Relaxed structures: InAl2GaP3Sb

The Ga and In atoms of InAl2GaP3Sb were arranged in different patterns on the sites that they share. All patterns used one cell of 16 atoms with 4 of these sites, and the atoms and the lattice relaxed.

InAl2GaP3Sb (Pm), relaxed in HSE06 (VASP):
{"group": "Pm", "cell": {"a": 7.027, "b": 4.063, "c": 7.053, "beta": 109.52}, "sites": [["Al", "1a", 0.5145, 0, 0.4827], ["Al", "1a", 0.9975, 0, 0.002], ["Ga", "1b", 0.5073, 0.5, 0.0179], ["In", "1b", 0.9799, 0.5, 0.4936], ["P", "1a", 0.3753, 0, 0.1243], ["P", "1a", 0.8662, 0, 0.639], ["P", "1b", 0.871, 0.5, 0.1117], ["Sb", "1b", 0.3881, 0.5, 0.6288]]}

InAl2GaP3Sb (Ima2), relaxed in PBEsol (VASP):
{"group": "Ima2", "cell": {"a": 8.117, "b": 8.108, "c": 11.442}, "sites": [["Al", "4a", 0, 0, 0.5006], ["Al", "4a", 0, 0, 0.9812], ["Ga", "4b", 0.25, 0.2386, 0.7544], ["In", "4b", 0.25, 0.7358, 0.2553], ["P", "4b", 0.25, 0.0108, 0.619], ["P", "8c", 0.011, 0.2477, 0.3779], ["Sb", "4b", 0.25, 0.0077, 0.1186]]}

InAl2GaP3Sb (Ima2), relaxed in r2SCAN (VASP):
{"group": "Ima2", "cell": {"a": 8.139, "b": 8.122, "c": 11.478}, "sites": [["Al", "4a", 0, 0, 0.0182], ["Al", "4a", 0, 0, 0.4998], ["Ga", "4b", 0.25, 0.7384, 0.7456], ["In", "4b", 0.25, 0.2359, 0.245], ["P", "4b", 0.25, 0.5106, 0.8817], ["P", "8c", 0.0108, 0.7485, 0.1218], ["Sb", "4b", 0.25, 0.5079, 0.3814]]}

InAl2GaP3Sb (Imm2), relaxed in PBEsol (VASP):
{"group": "Imm2", "cell": {"a": 8.096, "b": 8.125, "c": 11.462}, "sites": [["Al", "4d", 0, 0.2488, 0.9919], ["Al", "4d", 0, 0.2498, 0.4728], ["Ga", "4c", 0.2374, 0.5, 0.2455], ["In", "4c", 0.2366, 0, 0.248], ["P", "2a", 0, 0, 0.1044], ["P", "2b", 0, 0.5, 0.1159], ["P", "8e", 0.2478, 0.2387, 0.8694], ["Sb", "2a", 0, 0, 0.6138], ["Sb", "2b", 0, 0.5, 0.6061]]}

InAl2GaP3Sb (Imm2), relaxed in r2SCAN (VASP):
{"group": "Imm2", "cell": {"a": 8.11, "b": 8.146, "c": 11.5}, "sites": [["Al", "4d", 0, 0.2484, 0.0085], ["Al", "4d", 0, 0.2502, 0.4903], ["Ga", "4c", 0.2376, 0.5, 0.2625], ["In", "4c", 0.2366, 0, 0.2646], ["P", "2a", 0, 0, 0.1207], ["P", "2b", 0, 0.5, 0.1323], ["P", "8e", 0.2485, 0.2389, 0.8867], ["Sb", "2a", 0, 0, 0.6306], ["Sb", "2b", 0, 0.5, 0.6229]]}
